Relaxed structures: Zr2CN

The C and N atoms of Zr2CN were arranged in different patterns on the sites that they share. All patterns used one cell of 16 atoms with 8 of these sites, and the atoms and the lattice relaxed.

Zr2CN (Pmmn), relaxed in PBEsol (VASP):
{"group": "Pmmn", "origin": 2, "cell": {"a": 3.266, "b": 4.605, "c": 6.54}, "sites": [["C", "2b", 0.25, 0.75, 0.8714], ["N", "2b", 0.25, 0.75, 0.3784], ["Zr", "2a", 0.25, 0.25, 0.372], ["Zr", "2a", 0.25, 0.25, 0.8767]]}

Zr2CN (C2/c), relaxed in PBEsol (VASP):
{"group": "C2/c", "cell": {"a": 6.52, "b": 13.049, "c": 5.656, "beta": 125.17}, "sites": [["C", "4e", 0, 0.3128, 0.75], ["C", "4e", 0, 0.4378, 0.25], ["N", "4e", 0, 0.0633, 0.75], ["N", "4e", 0, 0.1882, 0.25], ["Zr", "8f", 0.2485, 0.4375, 0.7475], ["Zr", "8f", 0.2486, 0.3125, 0.2472]]}

Zr2CN (Fmmm), relaxed in PBEsol (VASP):
{"group": "Fmmm", "cell": {"a": 6.526, "b": 9.228, "c": 13.065}, "sites": [["C", "8e", 0.25, 0.25, 0], ["C", "8i", 0, 0, 0.1263], ["N", "8f", 0.25, 0.25, 0.25], ["N", "8i", 0, 0, 0.372], ["Zr", "8d", 0.25, 0, 0.25], ["Zr", "8g", 0.2495, 0, 0.5], ["Zr", "16m", 0, 0.2486, 0.1238]]}
